Relaxed structures: HfSSe

Biaxial strain was applied to a sheet of HfSSe in its plane. Positive strain is tensile. Only the atoms relaxed in the strained cells.

A sheet of HfSSe, +0.75% biaxial strain in its plane, relaxed in LDA (VASP):
3
Lattice="3.6474 0 0 -1.8237 3.1587 0 0 0 16.0356" pbc="T T F"
Se 0 0 6.532
Hf 0 2.106 8.134
S 1.824 1.053 9.502

A sheet of HfSSe, +1.5% biaxial strain in its plane, relaxed in LDA (VASP):
3
Lattice="3.6745 0 0 -1.8373 3.1822 0 0 0 16.0356" pbc="T T F"
Se 0 0 6.544
Hf 0 2.121 8.135
S 1.837 1.061 9.489

A sheet of HfSSe, +2.25% biaxial strain in its plane, relaxed in LDA (VASP):
3
Lattice="3.7017 0 0 -1.8508 3.2058 0 0 0 16.0356" pbc="T T F"
Se 0 0 6.557
Hf 0 2.137 8.135
S 1.851 1.069 9.476
